Monoclinic TaW2MoSi8 from first principles

TaW2MoSi8 was derived from VW2MoSi8 (P2/m; itself made from WSi2 by substitution) by replacing V by Ta.

How was it computed?
The geometry is from r2SCAN (VASP, 500 eV cutoff) under symmetry constraints. Values from the machine-learned potential PET-MAD-S 1.6 follow a separate relaxation.

Computing times, on virtual CPUs of a shared server
Method | k-points | One run
r2SCAN (VASP) | 7×7×4 | not given
r2SCAN (GPAW) | 7×7×4 | 3.7 min on 8 CPUs
SCAN (VASP) | 7×7×4 | not given
PET-MAD-S 1.6 | n/a | 1 s on 1 CPU
One run is the wall time to compute the 12-atom cell from scratch, at fixed geometry with those k-points, plus any analysis of its bands, orbitals and charges, which differs between methods.

The density of states is a broadened average over interpolated bands, and can be 20% or more from the value at the Fermi level itself.

Where are the atoms?
data_TaW2MoSi8
_symmetry_space_group_name_H-M 'P2/m'
_symmetry_Int_Tables_number 10
_cell_length_a 4.557
_cell_length_b 4.559
_cell_length_c 7.896
_cell_angle_alpha 90
_cell_angle_beta 90.05
_cell_angle_gamma 90
loop_
_atom_site_label
_atom_site_fract_x
_atom_site_fract_y
_atom_site_fract_z
Si1 0.7485 0 0.082
Si2 0.2494 0 0.5837
Si3 0.0024 0.5 0.1657
Si4 0.5011 0.5 0.3313
Ta1 0 0.5 0.5
Mo1 0.5 0.5 0
W1 0.2493 0 0.2482

What does the calculation predict?
Formation energy (eV/atom): r2SCAN gives −0.351, PET-MAD-S 1.6 gives −0.358
Volume per atom (Å³): r2SCAN gives 13.67, PET-MAD-S 1.6 gives 13.55
Bulk modulus (GPa): PET-MAD-S 1.6 gives 182
Density of states within 0.4 eV of E_F (states/eV per atom): r2SCAN gives 0.22

It has no band gap in r2SCAN, and the states at the Fermi level are mainly W d, Ta d and Mo d. Local-orbital LDA in the program SIESTA disagrees on the formation energy, giving −0.489 eV/atom.

What is known of its stability?
At 0 K, PET-MAD-S 1.6 finds no imaginary vibration in a supercell of 48 atoms.